Relaxed structures: Zr3Co

In Zr3Co, a fraction x of the Zr atoms was replaced by Hf. Every composition used one cell of 8 atoms with 6 of these sites, and the atoms and the lattice relaxed.

Zr3Co (Cmcm), relaxed in r2SCAN:
{"group": "Cmcm", "cell": {"a": 3.245, "b": 10.763, "c": 9.065}, "sites": [["Co", "4c", 0, 0.2233, 0.25], ["Zr", "4c", 0, 0.086, 0.75], ["Zr", "8f", 0, 0.3653, 0.5577]]}

Zr3Co (Cmcm), relaxed in PBEsol:
{"group": "Cmcm", "cell": {"a": 3.225, "b": 10.557, "c": 8.936}, "sites": [["Co", "4c", 0, 0.2222, 0.25], ["Zr", "4c", 0, 0.0845, 0.75], ["Zr", "8f", 0, 0.3653, 0.5548]]}

Zr3Co (Cmcm), relaxed in r2SCAN+rVV10:
{"group": "Cmcm", "cell": {"a": 3.234, "b": 10.717, "c": 9.036}, "sites": [["Co", "4c", 0, 0.2232, 0.25], ["Zr", "4c", 0, 0.0853, 0.75], ["Zr", "8f", 0, 0.3654, 0.5572]]}

Zr3Co (Cmcm), relaxed in HSE06:
{"group": "Cmcm", "cell": {"a": 3.164, "b": 10.816, "c": 9.254}, "sites": [["Co", "4c", 0, 0.2224, 0.25], ["Zr", "4c", 0, 0.0909, 0.75], ["Zr", "8f", 0, 0.3677, 0.5595]]}

Zr3Co (Cmcm), relaxed in HSE12s:
{"group": "Cmcm", "cell": {"a": 3.152, "b": 10.908, "c": 9.3}, "sites": [["Co", "4c", 0, 0.2233, 0.25], ["Zr", "4c", 0, 0.0903, 0.75], ["Zr", "8f", 0, 0.3681, 0.5601]]}

HfZr2Co (Cmc21), relaxed in PBEsol:
{"group": "Cmc2_1", "cell": {"a": 3.222, "b": 10.656, "c": 8.788}, "sites": [["Co", "4a", 0, 0.2251, 0.2497], ["Hf", "4a", 0, 0.3636, 0.9434], ["Zr", "4a", 0, 0.0803, 0.7513], ["Zr", "4a", 0, 0.3652, 0.5556]]}

HfZr2Co (Cmc21), relaxed in r2SCAN+rVV10:
{"group": "Cmc2_1", "cell": {"a": 3.24, "b": 10.812, "c": 8.841}, "sites": [["Co", "4a", 0, 0.2269, 0.25], ["Hf", "4a", 0, 0.3635, 0.9404], ["Zr", "4a", 0, 0.0795, 0.7511], ["Zr", "4a", 0, 0.3646, 0.5585]]}

HfZr2Co (Cmc21), relaxed in HSE06:
{"group": "Cmc2_1", "cell": {"a": 3.219, "b": 10.926, "c": 8.972}, "sites": [["Co", "4a", 0, 0.2263, 0.2499], ["Hf", "4a", 0, 0.3653, 0.9356], ["Zr", "4a", 0, 0.0811, 0.7503], ["Zr", "4a", 0, 0.3645, 0.5642]]}

HfZr2Co (Cmc21), relaxed in HSE12s:
{"group": "Cmc2_1", "cell": {"a": 3.152, "b": 10.931, "c": 9.237}, "sites": [["Co", "4a", 0, 0.2247, 0.2502], ["Hf", "4a", 0, 0.3684, 0.9379], ["Zr", "4a", 0, 0.0877, 0.7501], ["Zr", "4a", 0, 0.3679, 0.5618]]}

Hf2ZrCo (Cmc21), relaxed in PBEsol:
{"group": "Cmc2_1", "cell": {"a": 3.185, "b": 10.55, "c": 8.867}, "sites": [["Co", "4a", 0, 0.2248, 0.2503], ["Hf", "4a", 0, 0.0814, 0.7487], ["Hf", "4a", 0, 0.365, 0.5556], ["Zr", "4a", 0, 0.3669, 0.9454]]}

Hf2ZrCo (Cmc21), relaxed in r2SCAN+rVV10:
{"group": "Cmc2_1", "cell": {"a": 3.186, "b": 10.679, "c": 8.966}, "sites": [["Co", "4a", 0, 0.2259, 0.25], ["Hf", "4a", 0, 0.0822, 0.7491], ["Hf", "4a", 0, 0.3658, 0.5581], ["Zr", "4a", 0, 0.3668, 0.9428]]}

Hf2ZrCo (Cmc21), relaxed in HSE06:
{"group": "Cmc2_1", "cell": {"a": 3.15, "b": 10.825, "c": 9.164}, "sites": [["Co", "4a", 0, 0.2239, 0.2499], ["Hf", "4a", 0, 0.0873, 0.7498], ["Hf", "4a", 0, 0.369, 0.5616], ["Zr", "4a", 0, 0.3678, 0.9387]]}

Hf2ZrCo (Cmc21), relaxed in HSE12s:
{"group": "Cmc2_1", "cell": {"a": 3.141, "b": 10.9, "c": 9.225}, "sites": [["Co", "4a", 0, 0.2253, 0.2496], ["Hf", "4a", 0, 0.0868, 0.7502], ["Hf", "4a", 0, 0.3698, 0.5627], ["Zr", "4a", 0, 0.3688, 0.9374]]}

Hf5ZrCo2 (Cm), relaxed in PBEsol:
{"group": "Cm", "cell": {"a": 10.595, "b": 3.187, "c": 8.791, "beta": 90.33}, "sites": [["Co", "2a", 0.2271, 0, 0.2517], ["Co", "2a", 0.274, 0.5, 0.748], ["Hf", "2a", 0.0784, 0, 0.7487], ["Hf", "2a", 0.1354, 0.5, 0.4448], ["Hf", "2a", 0.3652, 0, 0.943], ["Hf", "2a", 0.3656, 0, 0.5562], ["Hf", "2a", 0.4204, 0.5, 0.2527], ["Zr", "2a", 0.1338, 0.5, 0.0549]]}

Hf5ZrCo2 (Cm), relaxed in r2SCAN+rVV10:
{"group": "Cm", "cell": {"a": 10.721, "b": 3.197, "c": 8.855, "beta": 90.36}, "sites": [["Co", "2a", 0.2288, 0, 0.2525], ["Co", "2a", 0.2723, 0.5, 0.7475], ["Hf", "2a", 0.0784, 0, 0.748], ["Hf", "2a", 0.1353, 0.5, 0.4421], ["Hf", "2a", 0.3654, 0, 0.5592], ["Hf", "2a", 0.3656, 0, 0.9397], ["Hf", "2a", 0.4201, 0.5, 0.2529], ["Zr", "2a", 0.1341, 0.5, 0.0581]]}

Hf5ZrCo2 (Cm), relaxed in HSE06:
{"group": "Cm", "cell": {"a": 10.899, "b": 3.182, "c": 8.992, "beta": 90.27}, "sites": [["Co", "2a", 0.2268, 0, 0.2515], ["Co", "2a", 0.2734, 0.5, 0.7483], ["Hf", "2a", 0.0808, 0, 0.7486], ["Hf", "2a", 0.1333, 0.5, 0.4369], ["Hf", "2a", 0.3669, 0, 0.564], ["Hf", "2a", 0.3673, 0, 0.9347], ["Hf", "2a", 0.4182, 0.5, 0.2517], ["Zr", "2a", 0.1333, 0.5, 0.0642]]}

Hf5ZrCo2 (Cm), relaxed in HSE12s:
{"group": "Cm", "cell": {"a": 10.896, "b": 3.141, "c": 9.197, "beta": 90.03}, "sites": [["Co", "2a", 0.2257, 0, 0.7496], ["Co", "2a", 0.2745, 0.5, 0.2501], ["Hf", "2a", 0.0856, 0, 0.2519], ["Hf", "2a", 0.1308, 0.5, 0.5625], ["Hf", "2a", 0.369, 0, 0.4367], ["Hf", "2a", 0.37, 0, 0.064], ["Hf", "2a", 0.4138, 0.5, 0.7484], ["Zr", "2a", 0.1307, 0.5, 0.9368]]}

Hf3Co (Cmcm), relaxed in r2SCAN:
{"group": "Cmcm", "cell": {"a": 3.221, "b": 10.813, "c": 8.779}, "sites": [["Co", "4c", 0, 0.2305, 0.25], ["Hf", "4c", 0, 0.0762, 0.75], ["Hf", "8f", 0, 0.3644, 0.561]]}

Hf3Co (Cmcm), relaxed in PBEsol:
{"group": "Cmcm", "cell": {"a": 3.191, "b": 10.643, "c": 8.706}, "sites": [["Co", "4c", 0, 0.2283, 0.25], ["Hf", "4c", 0, 0.0763, 0.75], ["Hf", "8f", 0, 0.3647, 0.5568]]}

Hf3Co (Cmcm), relaxed in r2SCAN+rVV10:
{"group": "Cmcm", "cell": {"a": 3.207, "b": 10.762, "c": 8.748}, "sites": [["Co", "4c", 0, 0.2303, 0.25], ["Hf", "4c", 0, 0.0759, 0.75], ["Hf", "8f", 0, 0.3645, 0.5601]]}

Hf3Co (Cmcm), relaxed in HSE06:
{"group": "Cmcm", "cell": {"a": 3.213, "b": 10.955, "c": 8.841}, "sites": [["Co", "4c", 0, 0.2293, 0.25], ["Hf", "4c", 0, 0.0764, 0.75], ["Hf", "8f", 0, 0.3655, 0.5665]]}

Hf3Co (Cmcm), relaxed in HSE12s:
{"group": "Cmcm", "cell": {"a": 3.139, "b": 10.896, "c": 9.165}, "sites": [["Co", "4c", 0, 0.2259, 0.25], ["Hf", "4c", 0, 0.085, 0.75], ["Hf", "8f", 0, 0.3695, 0.5635]]}
